Relaxed structures: CoNi3Ge2Si2

Biaxial strain was applied to CoNi3Ge2Si2 in the (001) plane. Positive strain is tensile. Indices refer to the conventional cell of the ordered crystal (Pm). The atoms and the rest of the lattice relaxed, so that the only stress is the imposed one.

CoNi3Ge2Si2 (Pm), -1.2% biaxial strain in the (001) plane, relaxed in PBEsol (VASP):
{"group": "Pm", "cell": {"a": 5.224, "b": 3.221, "c": 5.801, "beta": 90.17}, "sites": [["Co", "1b", 0.984, 0.5, 0.1899], ["Ge", "1a", 0.1823, 0, 0.4213], ["Ge", "1b", 0.3111, 0.5, 0.9252], ["Ni", "1a", 0.5163, 0, 0.6901], ["Ni", "1a", 0.9946, 0, 0.808], ["Ni", "1b", 0.5016, 0.5, 0.3098], ["Si", "1a", 0.6935, 0, 0.0827], ["Si", "1b", 0.8166, 0.5, 0.573]]}

CoNi3Ge2Si2 (Pm), +1.2% biaxial strain in the (001) plane, relaxed in PBEsol (VASP):
{"group": "Pm", "cell": {"a": 5.351, "b": 3.299, "c": 5.663, "beta": 90.16}, "sites": [["Co", "1b", 0.9823, 0.5, 0.188], ["Ge", "1a", 0.1827, 0, 0.417], ["Ge", "1b", 0.3095, 0.5, 0.9205], ["Ni", "1a", 0.5182, 0, 0.6888], ["Ni", "1a", 0.9936, 0, 0.8099], ["Ni", "1b", 0.5023, 0.5, 0.3119], ["Si", "1a", 0.6932, 0, 0.0873], ["Si", "1b", 0.8182, 0.5, 0.5765]]}

CoNi3Ge2Si2 (Pm), +2.4% biaxial strain in the (001) plane, relaxed in PBEsol (VASP):
{"group": "Pm", "cell": {"a": 5.414, "b": 3.338, "c": 5.595, "beta": 90.15}, "sites": [["Co", "1b", 0.9816, 0.5, 0.1873], ["Ge", "1a", 0.1831, 0, 0.4148], ["Ge", "1b", 0.3086, 0.5, 0.9181], ["Ni", "1a", 0.519, 0, 0.6882], ["Ni", "1a", 0.9929, 0, 0.8107], ["Ni", "1b", 0.503, 0.5, 0.3126], ["Si", "1a", 0.6932, 0, 0.0898], ["Si", "1b", 0.8187, 0.5, 0.5786]]}

CoNi3Ge2Si2 (Pm), +2.4% biaxial strain in the (001) plane, other dimensions held, relaxed in PBEsol (VASP):
{"group": "Pm", "cell": {"a": 5.414, "b": 3.338, "c": 5.73, "beta": 90.17}, "sites": [["Co", "1b", 0.9831, 0.5, 0.1893], ["Ge", "1a", 0.1839, 0, 0.4171], ["Ge", "1b", 0.3077, 0.5, 0.9208], ["Ni", "1a", 0.5172, 0, 0.69], ["Ni", "1a", 0.9916, 0, 0.8086], ["Ni", "1b", 0.5042, 0.5, 0.3104], ["Si", "1a", 0.6953, 0, 0.0876], ["Si", "1b", 0.8168, 0.5, 0.5762]]}
